Relaxed structures: NaAuC2

In NaAuC2, a fraction x of the Na atoms was replaced by K. Every composition used one cell of 12 atoms with 3 of these sites, and the atoms and the lattice relaxed.

NaAuC2 (C2/m), relaxed in r2SCAN:
{"group": "C2/m", "cell": {"a": 5.271, "b": 5.271, "c": 5.201, "beta": 90.01}, "sites": [["Au", "2d", 0, 0.5, 0.5], ["C", "4i", 0, 0.5, 0.1191], ["Na", "2a", 0, 0, 0]]}

NaAuC2 (C2/m), relaxed in PBEsol:
{"group": "C2/m", "cell": {"a": 5.255, "b": 5.254, "c": 5.185, "beta": 90.01}, "sites": [["Au", "2d", 0, 0.5, 0.5], ["C", "4i", 0, 0.5, 0.8798], ["Na", "2a", 0, 0, 0]]}
